Relaxed structures: Ga2NP

Biaxial strain was applied to Ga2NP in the (0001) plane. Positive strain is tensile. Indices refer to the conventional cell of the ordered crystal (P3m1). The atoms and the rest of the lattice relaxed, so that the only stress is the imposed one.

Ga2NP (P3m1), -1.2% biaxial strain in the (0001) plane, relaxed in PBEsol (VASP):
{"group": "P3m1", "cell": {"a": 3.461, "c": 5.874}, "sites": [["Ga", "1a", 0, 0, 0.0411], ["Ga", "1b", "1/3", "2/3", 0.4673], ["N", "1a", 0, 0, 0.3736], ["P", "1b", "1/3", "2/3", 0.868]]}

Ga2NP (P3m1), -2.4% biaxial strain in the (0001) plane, relaxed in PBEsol (VASP):
{"group": "P3m1", "cell": {"a": 3.419, "c": 5.908}, "sites": [["Ga", "1a", 0, 0, 0.0428], ["Ga", "1b", "1/3", "2/3", 0.468], ["N", "1a", 0, 0, 0.3731], ["P", "1b", "1/3", "2/3", 0.8661]]}

Ga2NP (P3m1), -3.6% biaxial strain in the (0001) plane, relaxed in PBEsol (VASP):
{"group": "P3m1", "cell": {"a": 3.376, "c": 5.946}, "sites": [["Ga", "1a", 0, 0, 0.0446], ["Ga", "1b", "1/3", "2/3", 0.4687], ["N", "1a", 0, 0, 0.3724], ["P", "1b", "1/3", "2/3", 0.8642]]}

Ga2NP (P3m1), -3.6% biaxial strain in the (0001) plane, other dimensions held, relaxed in PBEsol (VASP):
{"group": "P3m1", "cell": {"a": 3.376, "c": 5.841}, "sites": [["Ga", "1a", 0, 0, 0.0434], ["Ga", "1b", "1/3", "2/3", 0.468], ["N", "1a", 0, 0, 0.3741], ["P", "1b", "1/3", "2/3", 0.8645]]}
